Relaxed structures: Al3As2Sb

Films of Al3As2Sb with (10-10) faces were cut to different thicknesses. Each has the bulk's composition, and bare surfaces. Indices refer to the conventional cell of the ordered crystal (P63mc). The in-plane lattice was held at the bulk's, and all atoms relaxed.

The (10-10) surface of Al3As2Sb (P63mc), 3.6 Å film, relaxed in HSE06:
12
Lattice="4.121 0 0 0 20.3812 0 0 0 14.189" pbc="T T F"
Sb 2.061 17.972 5.888
As 2.061 4.377 6.334
As 2.061 11.196 6.44
Al 0 16.734 6.838
Al 0 3.264 6.965
Al 2.061 20.32 7.042
Al 0 10.13 7.147
Al 2.061 13.455 7.224
Al 2.061 6.543 7.351
As 0 1.005 7.749
As 0 14.567 7.855
Sb 0 7.781 8.301

The (10-10) surface of Al3As2Sb (P63mc), 3.6 Å film, relaxed in PBEsol:
12
Lattice="4.1133 0 0 0 20.3515 0 0 0 14.189" pbc="T T F"
Sb 2.057 17.944 5.849
As 2.057 4.374 6.315
As 2.057 11.173 6.423
Al 0 16.71 6.827
Al 0 3.261 6.973
Al 2.057 20.29 7.023
Al 0 10.114 7.166
Al 2.057 13.437 7.216
Al 2.057 6.535 7.363
As 0 0.998 7.766
As 0 14.55 7.874
Sb 0 7.769 8.34

The (10-10) surface of Al3As2Sb (P63mc), 3.6 Å film, relaxed in r2SCAN:
12
Lattice="4.1196 0 0 0 20.3996 0 0 0 14.189" pbc="T T F"
Sb 2.06 17.987 5.902
As 2.06 4.377 6.357
As 2.06 11.206 6.465
Al 0 16.75 6.847
Al 0 3.268 6.97
Al 2.06 20.341 7.037
Al 0 10.141 7.152
Al 2.06 13.468 7.219
Al 2.06 6.55 7.342
As 0 1.006 7.724
As 0 14.577 7.832
Sb 0 7.787 8.287

The (10-10) surface of Al3As2Sb (P63mc), 7.1 Å film, relaxed in HSE06:
24
Lattice="4.121 0 0 0 20.3812 0 0 0 17.7561" pbc="T T F"
Sb 2.061 17.805 6.132
As 2.061 11.179 6.28
As 2.061 4.044 6.356
Al 2.061 6.323 6.971
Al 2.061 13.379 7.141
Al 2.061 20.155 7.194
Sb 0 7.788 7.537
Al 0 10.54 7.5
Al 0 3.504 7.627
Al 0 17.099 7.631
As 0 14.559 7.747
As 0 0.968 7.815
As 0 11.159 9.941
As 0 4.368 10.009
Al 0 6.909 10.125
Al 0 13.694 10.129
Sb 0 17.978 10.219
Al 0 0.349 10.257
Al 2.061 3.188 10.615
Al 2.061 9.964 10.562
Al 2.061 16.514 10.785
As 2.061 14.234 11.4
As 2.061 0.988 11.476
Sb 2.061 7.615 11.624

The (10-10) surface of Al3As2Sb (P63mc), 7.1 Å film, relaxed in PBEsol:
24
Lattice="4.1133 0 0 0 20.3515 0 0 0 17.7561" pbc="T T F"
Sb 2.057 17.762 6.142
As 2.057 11.156 6.274
As 2.057 4.017 6.366
Al 2.057 6.292 7.019
Al 2.057 13.349 7.172
Al 2.057 20.099 7.238
Sb 0 7.796 7.509
Al 0 10.547 7.518
Al 0 3.509 7.658
As 0 14.557 7.733
Al 0 17.097 7.67
As 0 0.974 7.806
As 0 4.381 10.023
As 0 11.15 9.95
Al 0 6.921 10.087
Al 0 13.685 10.098
Al 0 0.371 10.238
Sb 0 17.971 10.247
Al 2.057 9.924 10.518
Al 2.057 3.174 10.584
Al 2.057 16.468 10.737
As 2.057 14.192 11.39
As 2.057 0.981 11.483
Sb 2.057 7.587 11.614

The (10-10) surface of Al3As2Sb (P63mc), 7.1 Å film, relaxed in r2SCAN:
24
Lattice="4.1196 0 0 0 20.3996 0 0 0 17.7561" pbc="T T F"
Sb 2.06 17.825 6.142
As 2.06 11.196 6.295
As 2.06 4.044 6.372
Al 2.06 6.329 6.948
Al 2.06 13.402 7.129
Al 2.06 20.182 7.182
Sb 0 7.792 7.522
Al 0 10.544 7.5
Al 0 3.497 7.632
Al 0 17.108 7.638
As 0 14.572 7.741
As 0 0.966 7.811
As 0 11.166 9.945
As 0 4.372 10.015
Al 0 6.908 10.118
Al 0 13.697 10.124
Sb 0 17.991 10.235
Al 0 0.344 10.256
Al 2.06 3.202 10.627
Al 2.06 9.983 10.574
Al 2.06 16.529 10.808
As 2.06 14.244 11.384
As 2.06 0.996 11.461
Sb 2.06 7.625 11.614

The (10-10) surface of Al3As2Sb (P63mc), 10.7 Å film, relaxed in HSE06:
36
Lattice="4.121 0 0 0 20.3812 0 0 0 21.3233" pbc="T T F"
Sb 2.061 17.783 6.013
As 2.061 3.992 6.407
As 2.061 11.13 6.365
Al 2.061 6.279 6.957
Al 2.061 13.339 7.172
Al 2.061 20.089 7.159
Sb 0 7.764 7.484
Al 0 17.083 7.522
Al 0 10.524 7.606
Al 0 3.446 7.677
As 0 0.915 7.806
As 0 14.55 7.761
As 0 4.242 10.041
Al 0 6.721 9.983
As 0 11.189 10.011
Al 0 13.682 10.122
Sb 0 17.903 10.064
Al 0 0.191 10.193
Al 2.061 10.382 11.131
Al 2.061 3.491 11.201
As 2.061 0.998 11.312
Sb 2.061 7.712 11.259
As 2.061 14.432 11.282
Al 2.061 16.911 11.341
As 2.061 11.105 13.518
As 2.061 4.359 13.562
Al 2.061 13.637 13.646
Al 2.061 0.334 13.717
Al 2.061 6.892 13.802
Sb 2.061 17.955 13.839
Al 0 3.149 14.151
Al 0 9.899 14.165
Al 0 16.47 14.366
As 0 14.183 14.916
As 0 0.94 14.958
Sb 0 7.592 15.31

The (10-10) surface of Al3As2Sb (P63mc), 10.7 Å film, relaxed in PBEsol:
36
Lattice="4.1133 0 0 0 20.3515 0 0 0 21.3233" pbc="T T F"
Sb 2.057 17.74 6.009
As 2.057 3.967 6.415
As 2.057 11.103 6.363
Al 2.057 6.248 7.019
Al 2.057 13.305 7.209
Al 2.057 20.025 7.204
Sb 0 7.769 7.471
Al 0 17.07 7.537
Al 0 10.524 7.625
Al 0 3.439 7.696
As 0 0.91 7.803
As 0 14.541 7.759
As 0 4.243 10.047
Al 0 6.72 9.963
As 0 11.186 10.018
Al 0 13.677 10.112
Sb 0 17.887 10.074
Al 0 0.203 10.188
Al 2.057 10.379 11.135
Al 2.057 3.501 11.211
Sb 2.057 7.711 11.249
As 2.057 1.01 11.305
As 2.057 14.419 11.276
Al 2.057 16.896 11.361
As 2.057 11.086 13.52
As 2.057 4.365 13.564
Al 2.057 13.615 13.627
Al 2.057 0.349 13.699
Al 2.057 6.895 13.787
Sb 2.057 17.944 13.852
Al 0 3.13 14.114
Al 0 9.849 14.119
Al 0 16.424 14.304
As 0 14.143 14.909
As 0 0.927 14.96
Sb 0 7.564 15.315

The (10-10) surface of Al3As2Sb (P63mc), 10.7 Å film, relaxed in r2SCAN:
36
Lattice="4.1196 0 0 0 20.3996 0 0 0 21.3233" pbc="T T F"
Sb 2.06 17.802 6.019
As 2.06 3.995 6.424
As 2.06 11.148 6.385
Al 2.06 6.286 6.94
Al 2.06 20.118 7.145
Al 2.06 13.363 7.164
Sb 0 7.77 7.471
Al 0 17.094 7.527
Al 0 10.531 7.613
Al 0 3.44 7.684
As 0 0.914 7.8
As 0 14.564 7.758
As 0 4.244 10.046
Al 0 6.721 9.975
As 0 11.198 10.018
Al 0 13.691 10.12
Sb 0 17.918 10.072
Al 0 0.19 10.189
Al 2.06 10.39 11.134
Al 2.06 3.491 11.203
As 2.06 0.999 11.306
Sb 2.06 7.718 11.251
As 2.06 14.444 11.277
Al 2.06 16.921 11.348
As 2.06 11.113 13.523
As 2.06 4.365 13.566
Al 2.06 13.64 13.64
Al 2.06 0.331 13.711
Al 2.06 6.894 13.796
Sb 2.06 17.97 13.852
Al 0 3.163 14.159
Al 0 9.918 14.178
Al 0 16.486 14.383
As 0 0.948 14.939
As 0 14.194 14.899
Sb 0 7.602 15.304
